Relaxed structures: Al7P2AsSb4

In Al7P2AsSb4, one Al atom in 28 (site 3 of 7) was replaced by Ga, Sn or Pb. All runs used one cell of 56 atoms, in which the atoms and the lattice relaxed.

Ga substituting for Al (site 3 of 7) in Al7P2AsSb4 (R3m), 1 in 28, relaxed in r2SCAN:
{"group": "R3m", "cell": {"a": 8.35, "c": 71.753}, "sites": [["Al", "3a", 0, 0, 0.0756], ["Al", "3a", 0, 0, 0.2115], ["Al", "3a", 0, 0, 0.3579], ["Al", "3a", 0, 0, 0.494], ["Al", "3a", 0, 0, 0.6466], ["Al", "3a", 0, 0, 0.7847], ["Al", "9b", 0.0001, 0.5, 0.0756], ["Al", "9b", 0.0001, 0.5001, 0.4939], ["Al", "9b", 0.0004, 0.5002, 0.6465], ["Al", "9b", 0.1667, 0.3334, 0.6913], ["Al", "9b", 0.1667, 0.3334, 0.1181], ["Al", "9b", 0.1669, 0.3338, 0.2623], ["Al", "9b", 0.167, 0.334, 0.5449], ["As", "3a", 0, 0, 0.3236], ["As", "9b", 0.1667, 0.3334, 0.657], ["Ga", "3a", 0, 0, 0.9291], ["P", "3a", 0, 0, 0.4609], ["P", "3a", 0, 0, 0.7516], ["P", "9b", 0.0001, 0.5, 0.4608], ["P", "9b", 0.1667, 0.3334, 0.085], ["Sb", "3a", 0, 0, 0.0385], ["Sb", "3a", 0, 0, 0.1745], ["Sb", "3a", 0, 0, 0.6095], ["Sb", "3a", 0, 0, 0.8923], ["Sb", "9b", 0, 0.5, 0.892], ["Sb", "9b", 0.0001, 0.5001, 0.0385], ["Sb", "9b", 0.0003, 0.5002, 0.6094], ["Sb", "9b", 0.1668, 0.3336, 0.5079]]}

Ga substituting for Al (site 3 of 7) in Al7P2AsSb4 (R3m), 1 in 28, relaxed in PBEsol:
{"group": "R3m", "cell": {"a": 8.328, "c": 71.549}, "sites": [["Al", "3a", 0, 0, 0.0758], ["Al", "3a", 0, 0, 0.2114], ["Al", "3a", 0, 0, 0.358], ["Al", "3a", 0, 0, 0.4939], ["Al", "3a", 0, 0, 0.6466], ["Al", "3a", 0, 0, 0.7848], ["Al", "9b", 0.0001, 0.5, 0.0757], ["Al", "9b", 0.0001, 0.5001, 0.4938], ["Al", "9b", 0.0004, 0.5002, 0.6466], ["Al", "9b", 0.1667, 0.3334, 0.6914], ["Al", "9b", 0.1667, 0.3334, 0.1181], ["Al", "9b", 0.1669, 0.3338, 0.2622], ["Al", "9b", 0.1671, 0.3342, 0.5449], ["As", "3a", 0, 0, 0.3236], ["As", "9b", 0.1667, 0.3334, 0.657], ["Ga", "3a", 0, 0, 0.9292], ["P", "3a", 0, 0, 0.4607], ["P", "3a", 0, 0, 0.7516], ["P", "9b", 0.0001, 0.5, 0.4607], ["P", "9b", 0.1667, 0.3334, 0.085], ["Sb", "3a", 0, 0, 0.0387], ["Sb", "3a", 0, 0, 0.1744], ["Sb", "3a", 0, 0, 0.6095], ["Sb", "3a", 0, 0, 0.8923], ["Sb", "9b", 0.0002, 0.5001, 0.0386], ["Sb", "9b", 0.0003, 0.5002, 0.6094], ["Sb", "9b", 0.1667, 0.3334, 0.2253], ["Sb", "9b", 0.1669, 0.3337, 0.5079]]}

Sn substituting for Al (site 3 of 7) in Al7P2AsSb4 (R3m), 1 in 28, relaxed in r2SCAN:
{"group": "R3m", "cell": {"a": 8.375, "c": 71.916}, "sites": [["Al", "3a", 0, 0, 0.0758], ["Al", "3a", 0, 0, 0.2109], ["Al", "3a", 0, 0, 0.359], ["Al", "3a", 0, 0, 0.493], ["Al", "3a", 0, 0, 0.6473], ["Al", "3a", 0, 0, 0.7846], ["Al", "9b", 0.0003, 0.5001, 0.3586], ["Al", "9b", 0.0067, 0.5034, 0.2105], ["Al", "9b", 0.1667, 0.3334, 0.1178], ["Al", "9b", 0.167, 0.334, 0.9813], ["Al", "9b", 0.167, 0.3341, 0.8268], ["Al", "9b", 0.1671, 0.3343, 0.4094], ["Al", "9b", 0.1689, 0.3378, 0.2619], ["As", "3a", 0, 0, 0.3246], ["As", "9b", 0.0008, 0.5004, 0.3241], ["P", "3a", 0, 0, 0.4602], ["P", "3a", 0, 0, 0.7517], ["P", "9b", 0, 0.5, 0.4606], ["P", "9b", 0.0007, 0.5004, 0.7515], ["Sb", "3a", 0, 0, 0.0387], ["Sb", "3a", 0, 0, 0.1742], ["Sb", "3a", 0, 0, 0.6099], ["Sb", "3a", 0, 0, 0.8892], ["Sb", "9b", 0.0008, 0.5004, 0.8917], ["Sb", "9b", 0.0013, 0.5006, 0.1738], ["Sb", "9b", 0.1671, 0.3342, 0.3723], ["Sb", "9b", 0.1758, 0.3515, 0.9439], ["Sn", "3a", 0, 0, 0.9286]]}

Sn substituting for Al (site 3 of 7) in Al7P2AsSb4 (R3m), 1 in 28, relaxed in PBEsol:
{"group": "R3m", "cell": {"a": 8.355, "c": 71.629}, "sites": [["Al", "3a", 0, 0, 0.2154], ["Al", "3a", 0, 0, 0.3525], ["Al", "3a", 0, 0, 0.5072], ["Al", "3a", 0, 0, 0.6409], ["Al", "3a", 0, 0, 0.7893], ["Al", "3a", 0, 0, 0.924], ["Al", "9b", 0.0001, 0.5001, 0.2154], ["Al", "9b", 0.0005, 0.5003, 0.3519], ["Al", "9b", 0.0006, 0.5003, 0.5068], ["Al", "9b", 0.0008, 0.5004, 0.9237], ["Al", "9b", 0.0052, 0.5026, 0.0715], ["Al", "9b", 0.1668, 0.3336, 0.9747], ["Al", "9b", 0.1701, 0.3401, 0.1229], ["As", "3a", 0, 0, 0.6755], ["As", "9b", 0.167, 0.3341, 0.0092], ["P", "3a", 0, 0, 0.2484], ["P", "3a", 0, 0, 0.54], ["P", "9b", 0.1667, 0.3334, 0.873], ["P", "9b", 0.167, 0.334, 0.5819], ["Sb", "3a", 0, 0, 0.1107], ["Sb", "3a", 0, 0, 0.3899], ["Sb", "3a", 0, 0, 0.826], ["Sb", "3a", 0, 0, 0.9611], ["Sb", "9b", 0.0008, 0.5004, 0.9609], ["Sb", "9b", 0.0192, 0.5096, 0.3894], ["Sb", "9b", 0.1672, 0.3343, 0.1596], ["Sb", "9b", 0.1673, 0.3345, 0.4417], ["Sn", "3a", 0, 0, 0.0713]]}

Pb substituting for Al (site 3 of 7) in Al7P2AsSb4 (R3m), 1 in 28, spin-polarized, relaxed in r2SCAN:
{"group": "R3m", "cell": {"a": 8.366, "c": 72.341}, "sites": [["Al", "3a", 0, 0, 0.008], ["Al", "3a", 0, 0, 0.1407], ["Al", "3a", 0, 0, 0.2885], ["Al", "3a", 0, 0, 0.4245], ["Al", "3a", 0, 0, 0.7151], ["Al", "3a", 0, 0, 0.853], ["Al", "9b", 0.0007, 0.5004, 0.5707], ["Al", "9b", 0.0009, 0.5004, 0.4241], ["Al", "9b", 0.001, 0.5005, 0.0062], ["Al", "9b", 0.0019, 0.501, 0.8521], ["Al", "9b", 0.1672, 0.3343, 0.4749], ["Al", "9b", 0.1674, 0.3348, 0.0489], ["Al", "9b", 0.1728, 0.3456, 0.6232], ["As", "3a", 0, 0, 0.1746], ["As", "9b", 0.1671, 0.3342, 0.5091], ["P", "3a", 0, 0, 0.0405], ["P", "3a", 0, 0, 0.7479], ["P", "9b", 0.0008, 0.5004, 0.0392], ["P", "9b", 0.1673, 0.3346, 0.0818], ["Pb", "3a", 0, 0, 0.5736], ["Sb", "3a", 0, 0, 0.3253], ["Sb", "3a", 0, 0, 0.4614], ["Sb", "3a", 0, 0, 0.6146], ["Sb", "3a", 0, 0, 0.8902], ["Sb", "9b", 0.0015, 0.5008, 0.4609], ["Sb", "9b", 0.0179, 0.5089, 0.8888], ["Sb", "9b", 0.1669, 0.3338, 0.9411], ["Sb", "9b", 0.1695, 0.339, 0.6598]]}

Pb substituting for Al (site 3 of 7) in Al7P2AsSb4 (R3m), 1 in 28, spin-polarized, relaxed in PBEsol:
{"group": "R3m", "cell": {"a": 8.351, "c": 72.014}, "sites": [["Al", "3a", 0, 0, 0.008], ["Al", "3a", 0, 0, 0.1406], ["Al", "3a", 0, 0, 0.2888], ["Al", "3a", 0, 0, 0.4243], ["Al", "3a", 0, 0, 0.7151], ["Al", "3a", 0, 0, 0.8528], ["Al", "9b", 0.0009, 0.5004, 0.0064], ["Al", "9b", 0.0009, 0.5004, 0.4238], ["Al", "9b", 0.0016, 0.5008, 0.852], ["Al", "9b", 0.0023, 0.5011, 0.571], ["Al", "9b", 0.1672, 0.3344, 0.4748], ["Al", "9b", 0.1674, 0.3348, 0.0489], ["Al", "9b", 0.1726, 0.3452, 0.6232], ["As", "3a", 0, 0, 0.1747], ["As", "9b", 0.1671, 0.3342, 0.5091], ["P", "3a", 0, 0, 0.0406], ["P", "3a", 0, 0, 0.7481], ["P", "9b", 0.0007, 0.5003, 0.0394], ["P", "9b", 0.1673, 0.3345, 0.0819], ["Pb", "3a", 0, 0, 0.573], ["Sb", "3a", 0, 0, 0.3256], ["Sb", "3a", 0, 0, 0.4613], ["Sb", "3a", 0, 0, 0.6137], ["Sb", "3a", 0, 0, 0.8901], ["Sb", "9b", 0.0016, 0.5008, 0.4607], ["Sb", "9b", 0.0205, 0.5103, 0.8889], ["Sb", "9b", 0.1671, 0.3341, 0.9412], ["Sb", "9b", 0.1691, 0.3382, 0.6599]]}
